Computed properties of Be3Hg2ZnSe6 (P3m1)

This crystal was built from Cd3Hg2ZnS6 (P3m1; itself made from CdS by substitution) by replacing Cd by Be, then replacing S by Se.

We optimised the atoms and lattice with plane-wave r2SCAN in our DFT code, keeping the symmetry. For comparison we relaxed it with the hybrid HSE06 (VASP) and PBEsol (our DFT code).

Computing times, on virtual CPUs of a shared Intel Xeon server
Method | k-points | One run
r2SCAN (our DFT code) | 8×8×1 | 69 s on 1 CPU
PBEsol (our DFT code) | 8×8×1 | 56 s on 1 CPU
revTPSS (VASP) | 8×8×1 | not given
MS0 (VASP) | 8×8×1 | not given
HSE06 (VASP) | 4×4×1 | not given
LC-ωPBE (VASP) | 4×4×1 | not given
One run is the wall time to compute the 12-atom cell from scratch, at fixed geometry with those k-points, plus any analysis of its bands, orbitals and charges, which differs between methods. Semilocal runs correct the energies, forces and stresses of HSE06 (VASP) and LC-ωPBE (VASP) for a coarse k-mesh, and a single run's time leaves them out.

Spin-orbit coupling is left out of the properties listed below, though the crystal holds Hg. The HSE06 k-mesh is coarse, which can put its gap about 0.05 eV off.

The crystal is trigonal (P3m1). Its primitive cell in fractional coordinates:
a, b, c = 3.896, 3.896, 19.95 Å; α, β, γ = 90°, 90°, 120°
Se 0.6667 0.3333 0.3212
Se 0.3333 0.6667 0.1232
Se 0.6667 0.3333 0.6136
Se 0.3333 0.6667 0.4672
Se 0.6667 0.3333 0.9267
Se 0.3333 0.6667 0.7819
Zn 0.3333 0.6667 0.6603
Be 0.6667 0.3333 0.5029
Be 0.3333 0.6667 0.3555
Be 0.6667 0.3333 0.8162
Hg 0.6667 0.3333 0.1911
Hg 0.3333 0.6667 0.9941

Property | Method and value
Band gap (eV) | r2SCAN gives 0.36, HSE06 gives 0.90, PBEsol gives 0.03
Formation energy (eV/atom) | r2SCAN gives −0.583, HSE06 gives −0.596, PBEsol gives −0.474
Volume per atom (Å³) | r2SCAN gives 21.85, HSE06 gives 21.86, PBEsol gives 21.39
Bulk modulus (GPa) | PBEsol gives 62

In r2SCAN the valence edge is mainly Se p; the conduction edge is mainly Hg s, Se p and Se s. LC-ωPBE typically makes a semiconductor's gap 4.5 eV too wide. The hybrid LC-ωPBE in the program VASP disagrees on the band gap, giving 5.64 eV.

At 0 K, r2SCAN finds no imaginary vibration at the zone centre, though the machine-learned potential SevenNet-l3i5+D3(BJ) finds it unstable, with imaginary vibration in a supercell of 48 atoms (down to 29i cm⁻¹).